Relaxed structures: AuCu6Sn5

One point defect at a time was put into AuCu6Sn5: Cu vacancy (site 2 of 3); Sn vacancy (site 3 of 3); Sn interstitial. The perfect cell has 36 atoms. Its lattice was held, and the atoms relaxed.

AuCu6Sn5 (P-6m2), relaxed in r2SCAN:
{"group": "P-6m2", "cell": {"a": 4.092, "c": 15.062}, "sites": [["Au", "1f", "2/3", "1/3", 0.5], ["Cu", "2g", 0, 0, 0.0846], ["Cu", "2g", 0, 0, 0.2519], ["Cu", "2g", 0, 0, 0.4182], ["Sn", "1c", "1/3", "2/3", 0], ["Sn", "2h", "1/3", "2/3", 0.3431], ["Sn", "2i", "2/3", "1/3", 0.1706]]}

AuCu6Sn5 (P-6m2), relaxed in PBEsol:
{"group": "P-6m2", "cell": {"a": 4.076, "c": 14.911}, "sites": [["Au", "1f", "2/3", "1/3", 0.5], ["Cu", "2g", 0, 0, 0.0848], ["Cu", "2g", 0, 0, 0.2524], ["Cu", "2g", 0, 0, 0.4186], ["Sn", "1c", "1/3", "2/3", 0], ["Sn", "2h", "1/3", "2/3", 0.3448], ["Sn", "2i", "2/3", "1/3", 0.1709]]}

AuCu6Sn5 (P-6m2), relaxed in r2SCAN+rVV10:
{"group": "P-6m2", "cell": {"a": 4.072, "c": 14.981}, "sites": [["Au", "1d", "1/3", "2/3", 0.5], ["Cu", "2g", 0, 0, 0.0846], ["Cu", "2g", 0, 0, 0.252], ["Cu", "2g", 0, 0, 0.4183], ["Sn", "1e", "2/3", "1/3", 0], ["Sn", "2h", "1/3", "2/3", 0.1705], ["Sn", "2i", "2/3", "1/3", 0.3433]]}

A neutral Cu vacancy (site 2 of 3) in AuCu6Sn5 (P-6m2), 36-atom cell, relaxed in r2SCAN:
{"group": "P31m", "cell": {"a": 7.087, "c": 15.062}, "sites": [["Au", "3c", 0, 0.3345, 0.5019], ["Cu", "1a", 0, 0, 0.0846], ["Cu", "1a", 0, 0, 0.2516], ["Cu", "1a", 0, 0, 0.4183], ["Cu", "1a", 0, 0, 0.5818], ["Cu", "1a", 0, 0, 0.916], ["Cu", "2b", "1/3", "2/3", 0.0845], ["Cu", "2b", "1/3", "2/3", 0.253], ["Cu", "2b", "1/3", "2/3", 0.4193], ["Cu", "2b", "1/3", "2/3", 0.5827], ["Cu", "2b", "1/3", "2/3", 0.7487], ["Cu", "2b", "1/3", "2/3", 0.9145], ["Sn", "3c", 0, 0.3188, 0.8266], ["Sn", "3c", 0, 0.3328, 0.1713], ["Sn", "3c", 0, 0.6659, 0.9974], ["Sn", "3c", 0, 0.6678, 0.344], ["Sn", "3c", 0, 0.6731, 0.6572]]}

A neutral Cu vacancy (site 2 of 3) in AuCu6Sn5 (P-6m2), 36-atom cell, relaxed in PBEsol:
{"group": "P31m", "cell": {"a": 7.06, "c": 14.911}, "sites": [["Au", "3c", 0, 0.3342, 0.502], ["Cu", "1a", 0, 0, 0.0848], ["Cu", "1a", 0, 0, 0.2522], ["Cu", "1a", 0, 0, 0.4191], ["Cu", "1a", 0, 0, 0.582], ["Cu", "1a", 0, 0, 0.9158], ["Cu", "2b", "1/3", "2/3", 0.0846], ["Cu", "2b", "1/3", "2/3", 0.2534], ["Cu", "2b", "1/3", "2/3", 0.4198], ["Cu", "2b", "1/3", "2/3", 0.5824], ["Cu", "2b", "1/3", "2/3", 0.7483], ["Cu", "2b", "1/3", "2/3", 0.9141], ["Sn", "3c", 0, 0.318, 0.8254], ["Sn", "3c", 0, 0.3329, 0.1714], ["Sn", "3c", 0, 0.6657, 0.9975], ["Sn", "3c", 0, 0.6676, 0.3458], ["Sn", "3c", 0, 0.6725, 0.6559]]}

A neutral Cu vacancy (site 2 of 3) in AuCu6Sn5 (P-6m2), 36-atom cell, relaxed in r2SCAN+rVV10:
{"group": "P31m", "cell": {"a": 7.054, "c": 14.981}, "sites": [["Au", "3c", 0, 0.3344, 0.5018], ["Cu", "1a", 0, 0, 0.0846], ["Cu", "1a", 0, 0, 0.2517], ["Cu", "1a", 0, 0, 0.4184], ["Cu", "1a", 0, 0, 0.5818], ["Cu", "1a", 0, 0, 0.9159], ["Cu", "2b", "1/3", "2/3", 0.0844], ["Cu", "2b", "1/3", "2/3", 0.2531], ["Cu", "2b", "1/3", "2/3", 0.4194], ["Cu", "2b", "1/3", "2/3", 0.5827], ["Cu", "2b", "1/3", "2/3", 0.7486], ["Cu", "2b", "1/3", "2/3", 0.9143], ["Sn", "3c", 0, 0.3183, 0.8262], ["Sn", "3c", 0, 0.3329, 0.1711], ["Sn", "3c", 0, 0.6659, 0.9975], ["Sn", "3c", 0, 0.6677, 0.3441], ["Sn", "3c", 0, 0.6737, 0.6576]]}

A neutral Sn vacancy (site 3 of 3) in AuCu6Sn5 (P-6m2), 36-atom cell, relaxed in r2SCAN:
{"group": "P31m", "cell": {"a": 7.087, "c": 15.062}, "sites": [["Au", "3c", 0, 0.6336, 0.505], ["Cu", "3c", 0, 0.2222, 0.5915], ["Cu", "3c", 0, 0.2999, 0.426], ["Cu", "3c", 0, 0.3332, 0.084], ["Cu", "3c", 0, 0.3365, 0.9117], ["Cu", "3c", 0, 0.3436, 0.2564], ["Cu", "3c", 0, 0.3444, 0.7432], ["Sn", "1a", 0, 0, 0.3249], ["Sn", "1a", 0, 0, 0.9957], ["Sn", "2b", "1/3", "2/3", 0.36], ["Sn", "2b", "1/3", "2/3", 0.639], ["Sn", "2b", "1/3", "2/3", 0.9956], ["Sn", "3c", 0, 0.6682, 0.1714], ["Sn", "3c", 0, 0.6765, 0.8225]]}

A neutral Sn vacancy (site 3 of 3) in AuCu6Sn5 (P-6m2), 36-atom cell, relaxed in PBEsol:
{"group": "P31m", "cell": {"a": 7.06, "c": 14.911}, "sites": [["Au", "3c", 0, 0.6279, 0.5057], ["Cu", "3c", 0, 0.2161, 0.5913], ["Cu", "3c", 0, 0.2956, 0.4274], ["Cu", "3c", 0, 0.3331, 0.0841], ["Cu", "3c", 0, 0.3368, 0.9112], ["Cu", "3c", 0, 0.3445, 0.2573], ["Cu", "3c", 0, 0.3455, 0.7422], ["Sn", "1a", 0, 0, 0.325], ["Sn", "1a", 0, 0, 0.9955], ["Sn", "2b", "1/3", "2/3", 0.362], ["Sn", "2b", "1/3", "2/3", 0.6373], ["Sn", "2b", "1/3", "2/3", 0.9957], ["Sn", "3c", 0, 0.6681, 0.1714], ["Sn", "3c", 0, 0.6777, 0.8209]]}

A neutral Sn vacancy (site 3 of 3) in AuCu6Sn5 (P-6m2), 36-atom cell, relaxed in r2SCAN+rVV10:
{"group": "P31m", "cell": {"a": 7.054, "c": 14.981}, "sites": [["Au", "3c", 0, 0.6305, 0.5054], ["Cu", "3c", 0, 0.2199, 0.5915], ["Cu", "3c", 0, 0.2973, 0.4264], ["Cu", "3c", 0, 0.3331, 0.084], ["Cu", "3c", 0, 0.3367, 0.9115], ["Cu", "3c", 0, 0.344, 0.7428], ["Cu", "3c", 0, 0.3444, 0.2567], ["Sn", "1a", 0, 0, 0.3241], ["Sn", "1a", 0, 0, 0.9955], ["Sn", "2b", "1/3", "2/3", 0.3605], ["Sn", "2b", "1/3", "2/3", 0.6388], ["Sn", "2b", "1/3", "2/3", 0.9957], ["Sn", "3c", 0, 0.6682, 0.1713], ["Sn", "3c", 0, 0.6766, 0.8222]]}

A neutral Sn interstitial in AuCu6Sn5 (P-6m2), 36-atom cell, relaxed in r2SCAN:
37
Lattice="6.1376 3.5435 0 0 -7.0871 0 0 0 -15.0615" pbc="T T T"
Cu 2.037 -3.778 -13.899
Cu 4.006 -0.183 -13.898
Cu 6.103 3.307 -13.908
Sn 4.148 -2.563 -12.742
Sn 6.116 0.967 -12.688
Sn 1.869 0.96 -12.579
Cu 2.017 -3.69 -11.42
Cu 4.002 -0.219 -11.422
Cu 6.104 -1.628 -10.793
Sn 4.398 2.222 -10.485
Sn 1.523 -1.054 -10.288
Cu 3.797 -2.397 -10.109
Sn 1.667 -4.352 -8.936
Cu 5.812 -3.391 -8.839
Sn 4.68 -0.301 -8.815
Au 0.521 -2.233 -7.623
Au 1.946 0.397 -7.574
Cu 4.059 2.059 -7.643
Au 3.785 -2.449 -7.386
Cu 2.002 -4.018 -6.302
Cu 5.879 3.391 -6.29
Cu 4.151 -0.109 -6.235
Sn 1.966 -1.417 -5.178
Sn 6.071 -1.424 -5.043
Sn 4.036 2.139 -4.925
Cu 1.972 -3.742 -3.817
Cu 4.007 -0.258 -3.794
Cu 6.114 3.31 -3.804
Sn 4.043 -2.584 -2.581
Sn 6.086 0.946 -2.58
Sn 1.976 0.96 -2.576
Cu 2.01 -3.756 -1.321
Cu 4.037 -0.22 -1.32
Cu 6.077 3.311 -1.337
Sn 1.993 -1.391 -0.065
Sn 6.099 -1.394 -0.09
Sn 4.052 2.138 -0.079

A neutral Sn interstitial in AuCu6Sn5 (P-6m2), 36-atom cell, relaxed in PBEsol:
37
Lattice="6.1138 3.5298 0 0 -7.0596 0 0 0 -14.9106" pbc="T T T"
Cu 2.031 -3.767 -13.761
Cu 3.989 -0.184 -13.756
Cu 6.083 3.284 -13.752
Sn 4.125 -2.556 -12.618
Sn 6.091 0.941 -12.559
Sn 1.872 0.956 -12.455
Cu 2.009 -3.672 -11.302
Cu 3.974 -0.23 -11.297
Cu 6.075 -1.646 -10.715
Sn 4.398 2.215 -10.393
Sn 1.516 -1.045 -10.151
Cu 3.775 -2.4 -9.993
Sn 1.657 -4.356 -8.855
Cu 5.778 -3.335 -8.734
Sn 4.676 -0.302 -8.733
Cu 4.046 2.072 -7.584
Au 0.512 -2.227 -7.538
Au 1.956 0.378 -7.491
Au 3.723 -2.415 -7.3
Cu 1.992 -4.031 -6.253
Cu 5.84 -3.67 -6.239
Cu 4.168 -0.076 -6.184
Sn 1.967 -1.409 -5.124
Sn 6.046 -1.417 -5.01
Sn 4.023 2.142 -4.87
Cu 1.96 -3.725 -3.782
Cu 3.993 -0.256 -3.759
Cu 6.098 3.303 -3.77
Sn 4.029 -2.574 -2.554
Sn 6.063 0.943 -2.552
Sn 1.971 0.958 -2.546
Cu 2.004 -3.743 -1.309
Cu 4.024 -0.22 -1.306
Cu 6.054 3.3 -1.32
Sn 1.986 -1.388 -0.066
Sn 6.077 -1.393 -0.086
Sn 4.039 2.128 -0.077

A neutral Sn interstitial in AuCu6Sn5 (P-6m2), 36-atom cell, relaxed in r2SCAN+rVV10:
37
Lattice="6.1085 3.5268 0 0 -7.0535 0 0 0 -14.9807" pbc="T T T"
Cu 2.027 -3.761 -13.824
Cu 3.985 -0.183 -13.822
Cu 6.075 3.288 -13.829
Sn 4.126 -2.554 -12.673
Sn 6.085 0.958 -12.617
Sn 1.863 0.954 -12.513
Cu 2.005 -3.672 -11.357
Cu 3.977 -0.221 -11.356
Cu 6.072 -1.632 -10.748
Sn 4.383 2.211 -10.431
Sn 1.509 -1.046 -10.224
Cu 3.768 -2.391 -10.047
Sn 1.656 -4.342 -8.891
Cu 5.781 -3.354 -8.788
Sn 4.667 -0.303 -8.773
Au 0.517 -2.225 -7.575
Cu 4.042 2.058 -7.613
Au 1.949 0.382 -7.534
Au 3.745 -2.426 -7.34
Cu 1.99 -4.017 -6.274
Cu 5.846 -3.669 -6.261
Cu 4.155 -0.094 -6.207
Sn 1.962 -1.408 -5.149
Sn 6.044 -1.417 -5.013
Sn 4.02 2.134 -4.897
Cu 1.963 -3.72 -3.798
Cu 3.988 -0.255 -3.776
Cu 6.091 3.294 -3.785
Sn 4.026 -2.572 -2.567
Sn 6.058 0.942 -2.565
Sn 1.969 0.958 -2.561
Cu 2.001 -3.739 -1.313
Cu 4.018 -0.219 -1.312
Cu 6.05 3.297 -1.328
Sn 1.984 -1.386 -0.066
Sn 6.069 -1.389 -0.088
Sn 4.033 2.128 -0.079
